Ti3Nb2Ru5 (P2/m)

The starting structure is that of TiRu (Pm-3m), with 2/5 of the Ti replaced by Nb in one ordered arrangement.

How was it computed?
VASP relaxed the cell in r2SCAN, with PBE PAW potentials (Ti_sv, Nb_sv, Ru_pv), a 450 eV cutoff, Gaussian smearing of 0.1 eV. That geometry also served for all-electron LDA (FLEUR). A copy was also relaxed with PBEsol (VASP) and the machine-learned potential MACE-MPA-0.

Computing times, on virtual CPUs of a shared Intel Xeon server
Method | k-points | One run
r2SCAN (VASP) | 5×11×5 | not given
r2SCAN (GPAW) | 5×11×5 | 7.5 min on 8 CPUs
PBEsol (VASP) | 5×11×5 | not given
LDA (FLEUR) | 5×11×5 | not given
SCAN (VASP) | 5×11×5 | not given
MACE-MPA-0 | n/a | under 1 s on 1 CPU
One run is the wall time to compute the 10-atom cell from scratch, at fixed geometry with those k-points, plus any analysis of its bands, orbitals and charges, which differs between methods.

The density of states is a broadened average over interpolated bands, and can be 20% or more from the value at the Fermi level itself.

What does the calculation predict?
Method | Formation energy (eV/atom) | Volume per atom (Å³) | Bulk modulus (GPa) | Density of states at E_F (states/eV per atom)
r2SCAN | −0.610 | 14.97 | n/a | 0.62
PBEsol | −0.528 | 14.63 | n/a | 0.68
MACE-MPA-0 | −0.538 | 15.15 | 215 | n/a
LDA | n/a | n/a | n/a | 0.74

It has no band gap in r2SCAN, and the states at the Fermi level are mainly Ru d and Nb d.

What is known of its stability?
At 0 K, MACE-MPA-0 finds no imaginary vibration in a supercell of 80 atoms.

Where are the atoms?
data_Ti3Nb2Ru5
_symmetry_space_group_name_H-M 'P2/m'
_symmetry_Int_Tables_number 10
_cell_length_a 6.933
_cell_length_b 3.098
_cell_length_c 6.972
_cell_angle_alpha 90
_cell_angle_beta 90.38
_cell_angle_gamma 90
loop_
_atom_site_label
_atom_site_fract_x
_atom_site_fract_y
_atom_site_fract_z
Ti1 0.5963 0 0.3014
Ti2 0 0 0.5
Nb1 0.1963 0 0.0997
Ru1 0.5 0.5 0
Ru2 0.1063 0.5 0.7894
Ru3 0.3012 0.5 0.4033